Relaxed structures: SnSi7

In SnSi7, one Sn atom in 4 was replaced by Al or As. All runs used one cell of 32 atoms, in which the atoms and the lattice relaxed.

Al substituting for Sn in SnSi7 (Pmm2), 1 in 4, relaxed in PBE:
{"group": "Fmm2", "cell": {"a": 15.721, "b": 15.811, "c": 11.236}, "sites": [["Al", "4a", 0, 0, 0.1277], ["Si", "8b", 0.25, 0.25, 0.1257], ["Si", "8c", 0, 0.1283, 0.2512], ["Si", "8c", 0, 0.135, 0.7562], ["Si", "8c", 0, 0.2482, 0.1264], ["Si", "8d", 0.1173, 0, 0.9848], ["Si", "8d", 0.1259, 0, 0.4802], ["Si", "16e", 0.1238, 0.1301, 0.3741], ["Si", "16e", 0.1247, 0.2499, 0.0052], ["Si", "16e", 0.1248, 0.129, 0.8763], ["Si", "16e", 0.2499, 0.1336, 0.2566], ["Sn", "4a", 0, 0, 0.6262], ["Sn", "8d", 0.2471, 0, 0.1244]]}

As substituting for Sn in SnSi7 (Pmm2), 1 in 4, relaxed in PBE:
{"group": "Fmm2", "cell": {"a": 15.745, "b": 15.768, "c": 11.181}, "sites": [["As", "4a", 0, 0, 0.1239], ["Si", "8b", 0.25, 0.25, 0.1257], ["Si", "8c", 0, 0.1295, 0.2509], ["Si", "8c", 0, 0.1359, 0.7564], ["Si", "8c", 0, 0.2483, 0.1234], ["Si", "8d", 0.1199, 0, 0.9868], ["Si", "8d", 0.1264, 0, 0.4807], ["Si", "16e", 0.1232, 0.1301, 0.8773], ["Si", "16e", 0.1247, 0.249, 0.5043], ["Si", "16e", 0.125, 0.1286, 0.3729], ["Si", "16e", 0.2489, 0.1338, 0.7578], ["Sn", "4a", 0, 0, 0.6253], ["Sn", "8d", 0.2485, 0, 0.1269]]}
